Relaxed structures: TiPdSi2

Films of TiPdSi2 with (010) faces were cut to different thicknesses. Each has the bulk's composition, and bare surfaces. Indices refer to the conventional cell of the ordered crystal (P21/m). The in-plane lattice was held at the bulk's, and all atoms relaxed.

The (010) surface of TiPdSi2 (P21/m), 5.3 Å film, relaxed in PBEsol (GPAW):
12
Lattice="6.8806 -0.0108 0 -0.2892 4.8709 0 0 0 16.5232" pbc="T T F"
Si 3.147 0.579 6.261
Si 6.675 1.634 6.546
Ti 2.01 2.921 6.628
Pd 5.218 4.431 6.743
Pd 1.452 0.545 8.262
Ti 4.436 1.887 8.262
Si -0.067 3.281 8.262
Si 3.403 4.26 8.262
Pd 5.218 4.431 9.78
Ti 2.01 2.921 9.895
Si 6.675 1.634 9.977
Si 3.147 0.579 10.262
